Relaxed structures: RuCo2CuAl4

In RuCo2CuAl4, one Co atom in 8 (site 1 of 2) was replaced by Ni, Ga or Au. All runs used one cell of 32 atoms, in which the atoms and the lattice relaxed.

RuCo2CuAl4 (P4/mmm), relaxed in HSE06:
{"group": "P4/mmm", "cell": {"a": 4.103, "c": 5.778}, "sites": [["Al", "4i", 0, 0.5, 0.2545], ["Co", "1a", 0, 0, 0], ["Co", "1d", 0.5, 0.5, 0.5], ["Cu", "1c", 0.5, 0.5, 0], ["Ru", "1b", 0, 0, 0.5]]}

Ni substituting for Co (site 1 of 2) in RuCo2CuAl4 (P4/mmm), 1 in 8, relaxed in r2SCAN:
{"group": "I4/mmm", "cell": {"a": 8.241, "c": 11.521}, "sites": [["Al", "16n", 0, 0.2494, 0.3734], ["Al", "16n", 0, 0.2522, 0.1261], ["Co", "2b", 0, 0, 0.5], ["Co", "4c", 0, 0.5, 0], ["Co", "8f", 0.25, 0.25, 0.25], ["Cu", "8h", 0.2476, 0.2476, 0.5], ["Ni", "2a", 0, 0, 0], ["Ru", "4d", 0, 0.5, 0.25], ["Ru", "4e", 0, 0, 0.2475]]}

Ni substituting for Co (site 1 of 2) in RuCo2CuAl4 (P4/mmm), 1 in 8, relaxed in PBEsol:
{"group": "I4/mmm", "cell": {"a": 8.238, "c": 11.494}, "sites": [["Al", "16n", 0, 0.2493, 0.3734], ["Al", "16n", 0, 0.2522, 0.126], ["Co", "2b", 0, 0, 0.5], ["Co", "4c", 0, 0.5, 0], ["Co", "8f", 0.25, 0.25, 0.25], ["Cu", "8h", 0.2478, 0.2478, 0.5], ["Ni", "2a", 0, 0, 0], ["Ru", "4d", 0, 0.5, 0.25], ["Ru", "4e", 0, 0, 0.2473]]}

Ni substituting for Co (site 1 of 2) in RuCo2CuAl4 (P4/mmm), 1 in 8, relaxed in HSE06:
{"group": "I4/mmm", "cell": {"a": 8.228, "c": 11.532}, "sites": [["Al", "16n", 0, 0.2492, 0.3722], ["Al", "16n", 0, 0.2528, 0.1267], ["Co", "2b", 0, 0, 0.5], ["Co", "4c", 0, 0.5, 0], ["Co", "8f", 0.25, 0.25, 0.25], ["Cu", "8h", 0.2462, 0.2462, 0.5], ["Ni", "2a", 0, 0, 0], ["Ru", "4d", 0, 0.5, 0.25], ["Ru", "4e", 0, 0, 0.2471]]}

Ga substituting for Co (site 1 of 2) in RuCo2CuAl4 (P4/mmm), 1 in 8, relaxed in r2SCAN:
{"group": "I4/mmm", "cell": {"a": 8.313, "c": 11.513}, "sites": [["Al", "16n", 0, 0.2476, 0.3734], ["Al", "16n", 0, 0.2602, 0.1281], ["Co", "2b", 0, 0, 0.5], ["Co", "4c", 0, 0.5, 0], ["Co", "8f", 0.25, 0.25, 0.25], ["Cu", "8h", 0.2471, 0.2471, 0.5], ["Ga", "2a", 0, 0, 0], ["Ru", "4d", 0, 0.5, 0.25], ["Ru", "4e", 0, 0, 0.2432]]}

Ga substituting for Co (site 1 of 2) in RuCo2CuAl4 (P4/mmm), 1 in 8, relaxed in PBEsol:
{"group": "I4/mmm", "cell": {"a": 8.303, "c": 11.509}, "sites": [["Al", "16n", 0, 0.2474, 0.3734], ["Al", "16n", 0, 0.2601, 0.1283], ["Co", "2b", 0, 0, 0.5], ["Co", "4c", 0, 0.5, 0], ["Co", "8f", 0.25, 0.25, 0.25], ["Cu", "8h", 0.2472, 0.2472, 0.5], ["Ga", "2a", 0, 0, 0], ["Ru", "4d", 0, 0.5, 0.25], ["Ru", "4e", 0, 0, 0.2431]]}

Ga substituting for Co (site 1 of 2) in RuCo2CuAl4 (P4/mmm), 1 in 8, relaxed in HSE06:
{"group": "I4/mmm", "cell": {"a": 8.319, "c": 11.467}, "sites": [["Al", "16n", 0, 0.247, 0.3724], ["Al", "16n", 0, 0.262, 0.1283], ["Co", "2b", 0, 0, 0.5], ["Co", "4c", 0, 0.5, 0], ["Co", "8f", 0.25, 0.25, 0.25], ["Cu", "8h", 0.2464, 0.2464, 0.5], ["Ga", "2a", 0, 0, 0], ["Ru", "4d", 0, 0.5, 0.25], ["Ru", "4e", 0, 0, 0.2411]]}

Au substituting for Co (site 1 of 2) in RuCo2CuAl4 (P4/mmm), 1 in 8, relaxed in r2SCAN:
{"group": "I4/mmm", "cell": {"a": 8.309, "c": 11.573}, "sites": [["Al", "16n", 0, 0.2483, 0.374], ["Al", "16n", 0, 0.2593, 0.1295], ["Au", "2a", 0, 0, 0], ["Co", "2b", 0, 0, 0.5], ["Co", "4c", 0, 0.5, 0], ["Co", "8f", 0.25, 0.25, 0.25], ["Cu", "8h", 0.2455, 0.2455, 0.5], ["Ru", "4d", 0, 0.5, 0.25], ["Ru", "4e", 0, 0, 0.2475]]}

Au substituting for Co (site 1 of 2) in RuCo2CuAl4 (P4/mmm), 1 in 8, relaxed in PBEsol:
{"group": "I4/mmm", "cell": {"a": 8.307, "c": 11.539}, "sites": [["Al", "16n", 0, 0.2482, 0.374], ["Al", "16n", 0, 0.2592, 0.1295], ["Au", "2a", 0, 0, 0], ["Co", "2b", 0, 0, 0.5], ["Co", "4c", 0, 0.5, 0], ["Co", "8f", 0.25, 0.25, 0.25], ["Cu", "8h", 0.2459, 0.2459, 0.5], ["Ru", "4d", 0, 0.5, 0.25], ["Ru", "4e", 0, 0, 0.2473]]}

Au substituting for Co (site 1 of 2) in RuCo2CuAl4 (P4/mmm), 1 in 8, relaxed in HSE06:
{"group": "I4/mmm", "cell": {"a": 8.292, "c": 11.594}, "sites": [["Al", "16n", 0, 0.2478, 0.3728], ["Al", "16n", 0, 0.26, 0.13], ["Au", "2a", 0, 0, 0], ["Co", "2b", 0, 0, 0.5], ["Co", "4c", 0, 0.5, 0], ["Co", "8f", 0.25, 0.25, 0.25], ["Cu", "8h", 0.2446, 0.2446, 0.5], ["Ru", "4d", 0, 0.5, 0.25], ["Ru", "4e", 0, 0, 0.2467]]}
